Relaxed structures: VHfTaC3

The Hf and Ta atoms of VHfTaC3 were arranged in different patterns on the sites that they share. All patterns used one cell of 24 atoms with 8 of these sites, and the atoms and the lattice relaxed.

VHfTaC3 (P-3m1), P-3m1 order with 33% unlike pairs, relaxed in PBE (GPAW):
{"group": "P-3m1", "cell": {"a": 3.156, "c": 15.244}, "sites": [["C", "2c", 0, 0, 0.2571], ["C", "2d", "1/3", "2/3", 0.4237], ["C", "2d", "1/3", "2/3", 0.9241], ["Hf", "2d", "1/3", "2/3", 0.1637], ["Ta", "2d", "1/3", "2/3", 0.6576], ["V", "1a", 0, 0, 0], ["V", "1b", 0, 0, 0.5]]}

VHfTaC3 (P-3m1), P-3m1 order with 17% unlike pairs, relaxed in PBE (GPAW):
{"group": "P-3m1", "cell": {"a": 3.154, "c": 30.532}, "sites": [["C", "1a", 0, 0, 0], ["C", "1b", 0, 0, 0.5], ["C", "2c", 0, 0, 0.2566], ["C", "2d", "1/3", "2/3", 0.09], ["C", "2d", "1/3", "2/3", 0.3399], ["C", "2d", "1/3", "2/3", 0.5839], ["C", "2d", "1/3", "2/3", 0.8341], ["Hf", "2d", "1/3", "2/3", 0.2099], ["Hf", "2d", "1/3", "2/3", 0.9549], ["Ta", "2d", "1/3", "2/3", 0.4564], ["Ta", "2d", "1/3", "2/3", 0.701], ["V", "2c", 0, 0, 0.1282], ["V", "2c", 0, 0, 0.3781]]}

VHfTaC3 (P-3m1), P-3m1 order with 0% unlike pairs, relaxed in PBE (GPAW):
{"group": "P-3m1", "cell": {"a": 3.157, "c": 15.252}, "sites": [["C", "1a", 0, 0, 0], ["C", "1b", 0, 0, 0.5], ["C", "2d", "1/3", "2/3", 0.1798], ["C", "2d", "1/3", "2/3", 0.6684], ["Hf", "2d", "1/3", "2/3", 0.9095], ["Ta", "2d", "1/3", "2/3", 0.4124], ["V", "2c", 0, 0, 0.2571]]}
